Relaxed structures: Nb2CAs

The amount of B in Nb2CAs was varied, by putting it in place of one C atom in cells of 32 and 16 atoms. In each cell the atoms and the lattice relaxed.

Nb2CAs (P63/mmc), relaxed in r2SCAN (VASP):
{"group": "P6_3/mmc", "cell": {"a": 3.342, "c": 11.884}, "sites": [["As", "2d", "1/3", "2/3", 0.75], ["C", "2a", 0, 0, 0], ["Nb", "4f", "1/3", "2/3", 0.0942]]}

B substituting for C in Nb2CAs (P63/mmc), 12.5% B, relaxed in r2SCAN (VASP):
{"group": "P-3m1", "cell": {"a": 6.698, "c": 11.887}, "sites": [["As", "2d", "1/3", "2/3", 0.2485], ["As", "6i", 0.1668, 0.3337, 0.7503], ["B", "1b", 0, 0, 0.5], ["C", "1a", 0, 0, 0], ["C", "3e", 0, 0.5, 0], ["C", "3f", 0, 0.5, 0.5], ["Nb", "2d", "1/3", "2/3", 0.5945], ["Nb", "2d", "1/3", "2/3", 0.906], ["Nb", "6i", 0.1667, 0.3335, 0.0941], ["Nb", "6i", 0.169, 0.3379, 0.4035]]}

B substituting for C in Nb2CAs (P63/mmc), 12.5% B, relaxed in PBEsol (Quantum ESPRESSO):
{"group": "P-3m1", "cell": {"a": 6.618, "c": 11.898}, "sites": [["As", "2d", "1/3", "2/3", 0.2485], ["As", "6i", 0.1667, 0.3335, 0.7502], ["B", "1b", 0, 0, 0.5], ["C", "1a", 0, 0, 0], ["C", "3e", 0, 0.5, 0], ["C", "3f", 0, 0.5, 0.5], ["Nb", "2d", "1/3", "2/3", 0.5943], ["Nb", "2d", "1/3", "2/3", 0.9061], ["Nb", "6i", 0.1666, 0.3333, 0.0941], ["Nb", "6i", 0.1694, 0.3389, 0.4037]]}

B substituting for C in Nb2CAs (P63/mmc), 25% B, relaxed in r2SCAN (VASP):
16
Lattice="3.3545 0 0 -1.6773 2.9051 0 0 0 23.7878" pbc="T T T"
Nb 0 1.937 1.091
As 1.677 0.968 2.936
Nb 0 1.937 4.734
B 0 0 5.947
Nb 1.677 0.968 7.16
As 0 1.937 8.958
Nb 1.677 0.968 10.803
C 0 0 11.92
Nb 0 1.937 13.044
As 1.677 0.968 14.879
Nb 0 1.937 16.726
C 0 0 17.841
Nb 1.677 0.968 18.956
As 0 1.937 20.802
Nb 1.677 0.968 22.638
C 0 0 23.761

B substituting for C in Nb2CAs (P63/mmc), 25% B, relaxed in PBEsol (Quantum ESPRESSO):
16
Lattice="3.315 0 0 -1.6575 2.8709 0 0 0 23.8055" pbc="T T T"
Nb 0 1.914 1.093
As 1.658 0.957 2.938
Nb 0 1.914 4.738
B 0 0 5.951
Nb 1.658 0.957 7.165
As 0 1.914 8.965
Nb 1.658 0.957 10.81
C 0 0 11.928
Nb 0 1.914 13.05
As 1.658 0.957 14.89
Nb 0 1.914 16.738
C 0 0 17.854
Nb 1.658 0.957 18.97
As 0 1.914 20.818
Nb 1.658 0.957 22.659
C 0 0 23.78
